Hf2TiSi3C6 (Cm)

This crystal was derived from HfSiC2 (R3m; itself made from SiC by substitution) by replacing 33.3% of the Hf by Ti in an ordered pattern.

PBE: plane-wave DFT (VASP), gave the structure
HSEsol: hybrid DFT (VASP), at the PBE geometry
PET-MAD-S 1.6+D3(BJ): machine-learned potential, relaxed for itself

Computing times, on virtual CPUs of a shared server
Method | k-points | One run
PBE (VASP) | 5×5×5 | 3.9 min on 1 CPU
mBJ (VASP) | 5×5×5 | 19 min on 2 CPUs
HSEsol (VASP) | 3×3×3 | 7.2 min on 8 CPUs
PET-MAD-S 1.6+D3(BJ) | n/a | under 1 s on 1 CPU
One run is the wall time to compute the 12-atom cell from scratch, at fixed geometry with those k-points, plus any analysis of its bands, orbitals and charges, which differs between methods.

The HSEsol k-mesh misses a band edge, which was reached by a step of 0.09 eV along the PBE bands. The formation energy's elemental references include diamond-cubic C.

data_Hf2TiSi3C6
_symmetry_space_group_name_H-M 'Cm'
_symmetry_Int_Tables_number 8
_cell_length_a 5.66
_cell_length_b 9.805
_cell_length_c 5.836
_cell_angle_alpha 90
_cell_angle_beta 108.83
_cell_angle_gamma 90
loop_
_atom_site_label
_atom_site_fract_x
_atom_site_fract_y
_atom_site_fract_z
C1 0.0051 0 0.9729
C2 0.4837 0.1587 0.9719
C3 0.5064 0 0.5149
C4 0.008 0.1674 0.5267
Si1 0.8771 0 0.6282
Si2 0.3753 0.165 0.6277
Ti1 0.3751 0 0.125
Hf1 0.3761 0.3329 0.1281

Hf has 4 C at 2.11 to 2.20 Å; Ti has 4 C at 1.99 to 2.15 Å; Si has 4 C at 1.90 to 1.99 Å.

Method | Band gap (eV) | Formation energy (eV/atom) | Volume per atom (Å³) | Bulk modulus (GPa)
PBE | 1.15 | −0.080 | 12.77 | n/a
HSEsol | 1.87 | n/a | n/a | n/a
PET-MAD-S 1.6+D3(BJ) | n/a | −0.174 | 12.47 | 192

In PBE the gap is nearly direct in this ordered cell; the conduction edge is mainly Hf d and Ti d.

At 0 K, PBE finds no imaginary vibration at the zone centre.